Relaxed structures: Hg3Sn3Se4Te2

In Hg3Sn3Se4Te2, every Hg atom was replaced by Mg or Zn. Each began in the structure of Hg3Sn3Se4Te2, and the atoms and the lattice relaxed within its symmetry.

Mg3Sn3Se4Te2 (C2/m), unstable to distortion according to a learned potential, relaxed in PBEsol (VASP):
{"group": "C2/m", "cell": {"a": 13.002, "b": 5.939, "c": 8.294, "beta": 107.34}, "sites": [["Mg", "2a", 0, 0, 0], ["Mg", "4i", 0.1616, 0.5, 0.3429], ["Se", "2b", 0, 0.5, 0], ["Se", "2d", 0, 0.5, 0.5], ["Se", "4i", 0.1688, 0, 0.3384], ["Sn", "2c", 0, 0, 0.5], ["Sn", "4i", 0.1613, 0.5, 0.8234], ["Te", "4i", 0.1706, 0, 0.8373]]}

Zn3Sn3Se4Te2 (C2/m), unstable to distortion according to a learned potential, relaxed in PBEsol (VASP):
{"group": "C2/m", "cell": {"a": 12.674, "b": 5.856, "c": 8.195, "beta": 106.27}, "sites": [["Se", "2b", 0, 0.5, 0], ["Se", "2d", 0, 0.5, 0.5], ["Se", "4i", 0.174, 0, 0.3457], ["Sn", "2c", 0, 0, 0.5], ["Sn", "4i", 0.157, 0.5, 0.8212], ["Te", "4i", 0.1685, 0, 0.8415], ["Zn", "2a", 0, 0, 0], ["Zn", "4i", 0.1733, 0.5, 0.3597]]}
